Monoclinic Co4PtMnCu2 from first principles

This crystal was built from Co4PtCu3 (R3m; itself made from Cu by substitution) by replacing 33.3% of the Cu by Mn in an ordered pattern.

The DFT code relaxed the cell in PBEsol, with the DFT code's soft PAW datasets, plane waves to 420 eV, Gaussian smearing of 0.1 eV. That geometry also served for the hybrid HSE06.

Computing times, on virtual CPUs of a shared AMD EPYC server
Method | k-points | One run
PBEsol | 13×8×2 | 2.5 min on 6 CPUs
r2SCAN | 13×8×2 | 87 s on 8 CPUs
HSE06 | 12×8×2 | 11 min on 16 CPUs
One run is the wall time to compute the 16-atom cell from scratch, at fixed geometry with those k-points, plus any analysis of its bands, orbitals and charges, which differs between methods.

The formation energy's elemental references include antiferromagnetic fcc Mn. HSE06 tends to make a metal's bands too wide and its moments too large, so a GGA is often nearer to measurement. Bulk Co4PtMnCu2 was computed with parallel spins. At its relaxed geometry under PBEsol, the lower of two antiparallel starts ends within 15 meV per magnetic atom, so the true order is left open.

The crystal is monoclinic (Pm). Its primitive cell in extended XYZ format, in Å:
16
Lattice="2.583 0 0 0 -4.4427 -0.0069 0 1.4548 -16.3511" pbc="T T T"
Co 1.291 0.718 -14.09
Co 0 -1.509 -14.147
Co 0 -0.049 -12.223
Co 1.291 -2.22 -12.246
Co 0 -0.007 -6.09
Co 1.291 -2.24 -6.126
Co 0 -2.961 -4.234
Co 1.291 -0.778 -4.222
Mn 0 -2.969 -10.257
Mn 1.291 -3.695 -2.225
Cu 1.291 -0.751 -10.185
Cu 1.291 -3.715 -8.152
Cu 0 -1.497 -8.155
Cu 0 -1.476 -2.203
Pt 0 -2.983 -16.335
Pt 1.291 -0.759 -16.333

Property | Method and value
Formation energy (eV/atom) | PBEsol gives 0.095
Spin moment per atom (μB) | PBEsol gives 1.27, HSE06 gives 1.49
Volume per atom (Å³) | PBEsol gives 11.73

It has no band gap in PBEsol, and the states at the Fermi level are mainly Co d. It has none in HSE06 either.

At 0 K, the machine-learned potential MACE-MPA-0 finds no imaginary vibration at the zone centre. In PBEsol it is unstable against its elements.